Relaxed structures: SiO2

Films of SiO2 with (010) faces were cut to different thicknesses. Each has the bulk's composition, and bare surfaces. The in-plane lattice was held at the bulk's, and all atoms relaxed.

SiO2 (Cc), relaxed in PBE (Quantum ESPRESSO):
{"group": "Cc", "cell": {"a": 5.103, "b": 8.78, "c": 8.417, "beta": 91.41}, "sites": [["O", "4a", 0.1174, 0.3277, 0.5244], ["O", "4a", 0.1337, 0.4538, 0.812], ["O", "4a", 0.2768, 0.2615, 0.236], ["O", "4a", 0.2778, 0.1683, 0.7761], ["Si", "4a", 0.0748, 0.2985, 0.7119], ["Si", "4a", 0.0768, 0.3658, 0.3373]]}

The (010) surface of SiO2 (Cc), 4.4 Å film, relaxed in PBE (Quantum ESPRESSO):
12
Lattice="8.4147 -0.0022 0 -0.1252 5.1013 0 0 0 16.5845" pbc="T T F"
O 5.75 1.091 7.153
O 2.134 3.656 7.153
O 8.149 2.372 7.666
Si 6.611 2.15 8.128
Si 1.272 2.597 8.128
O 1.87 1.099 8.292
O 6.014 3.648 8.292
Si 5.542 0.045 8.456
Si 2.342 4.702 8.456
O 3.879 4.924 8.919
O 6.404 1.105 9.432
O 1.48 3.642 9.432

The (010) surface of SiO2 (Cc), 8.8 Å film, relaxed in PBE (Quantum ESPRESSO):
24
Lattice="8.4147 -0.0022 0 -0.1252 5.1013 0 0 0 20.9824" pbc="T T F"
O 5.395 1.759 6.68
O 8.094 1.977 7.415
O 1.86 3.687 7.587
Si 1.168 2.264 7.738
Si 6.371 2.118 7.808
O 2.165 1.131 8.198
O 6.436 3.643 8.476
Si 2.416 4.728 8.761
O 3.986 4.617 9.001
O 6.322 1.124 9.176
Si 5.596 4.727 9.312
O 1.513 4.357 10.05
O 5.721 4.356 10.933
Si 1.389 4.728 11.671
O 2.114 1.125 11.807
O 8.193 4.616 11.982
Si 6.624 4.727 12.221
O 2.229 3.644 12.507
O 6.372 1.13 12.784
Si 2.164 2.119 13.174
Si 5.375 2.263 13.244
O 6.067 3.686 13.396
O 3.887 1.978 13.568
O 1.188 1.76 14.303

The (010) surface of SiO2 (Cc), 13.2 Å film, relaxed in PBE (Quantum ESPRESSO):
36
Lattice="8.4147 -0.0022 0 -0.1252 5.1013 0 0 0 25.3803" pbc="T T F"
O 5.324 1.844 6.642
O 8.059 1.976 7.298
O 1.796 3.684 7.627
Si 1.115 2.252 7.704
Si 6.34 2.14 7.754
O 2.091 1.127 8.23
O 6.457 3.645 8.46
Si 2.418 4.731 8.757
O 3.993 4.634 8.904
O 6.332 1.12 9.093
Si 5.599 4.734 9.28
O 1.604 4.375 10.113
O 5.665 4.393 10.892
Si 1.308 4.688 11.698
O 8.134 4.498 11.939
O 1.924 1.109 11.986
Si 6.543 4.692 12.217
O 2.158 3.658 12.616
O 6.428 1.106 12.764
Si 2.398 2.142 13.163
O 3.989 1.948 13.441
O 6.069 3.658 13.394
Si 5.578 2.136 13.682
O 1.521 1.844 14.488
O 5.874 1.823 15.268
Si 1.454 2.184 16.1
O 2.062 3.672 16.287
O 8.263 2.082 16.476
Si 6.688 2.179 16.623
O 2.312 1.095 16.92
O 6.235 3.677 17.15
Si 2.07 4.692 17.626
Si 5.259 4.802 17.677
O 6.066 1.133 17.754
O 3.789 4.528 18.082
O 1.054 4.396 18.738
